Relaxed structures: WMo2Pt6

A uniaxial stress strained WMo2Pt6 along [001]. Positive strain is tensile. Indices refer to the conventional cell of the ordered crystal (C2/m). The atoms and the rest of the lattice relaxed, so that the only stress is the imposed one.

WMo2Pt6 (C2/m), -0.8% uniaxial strain along [001], relaxed in PBEsol (VASP):
{"group": "C2/m", "cell": {"a": 9.161, "b": 2.754, "c": 11.321, "beta": 110.75}, "sites": [["Mo", "4i", 0.1664, 0, 0.1661], ["Pt", "4i", 0.0576, 0, 0.7211], ["Pt", "4i", 0.109, 0.5, 0.9454], ["Pt", "4i", 0.2244, 0.5, 0.3878], ["W", "2d", 0, 0.5, 0.5]]}

WMo2Pt6 (C2/m), -1.6% uniaxial strain along [001], relaxed in PBEsol (VASP):
{"group": "C2/m", "cell": {"a": 9.168, "b": 2.763, "c": 11.23, "beta": 110.67}, "sites": [["Mo", "4i", 0.1664, 0, 0.1662], ["Pt", "4i", 0.0575, 0, 0.7211], ["Pt", "4i", 0.1091, 0.5, 0.9454], ["Pt", "4i", 0.2243, 0.5, 0.3878], ["W", "2d", 0, 0.5, 0.5]]}

WMo2Pt6 (C2/m), -2.4% uniaxial strain along [001], relaxed in PBEsol (VASP):
{"group": "C2/m", "cell": {"a": 9.174, "b": 2.772, "c": 11.139, "beta": 110.6}, "sites": [["Mo", "4i", 0.1664, 0, 0.1662], ["Pt", "4i", 0.0574, 0, 0.7212], ["Pt", "4i", 0.1092, 0.5, 0.9454], ["Pt", "4i", 0.2242, 0.5, 0.3878], ["W", "2d", 0, 0.5, 0.5]]}

WMo2Pt6 (C2/m), -2.4% uniaxial strain along [001], other dimensions held, relaxed in PBEsol (VASP):
{"group": "C2/m", "cell": {"a": 9.127, "b": 2.747, "c": 11.139, "beta": 110.4}, "sites": [["Mo", "4i", 0.1664, 0, 0.1662], ["Pt", "4i", 0.0574, 0, 0.7213], ["Pt", "4i", 0.1093, 0.5, 0.9454], ["Pt", "4i", 0.2241, 0.5, 0.3878], ["W", "2d", 0, 0.5, 0.5]]}
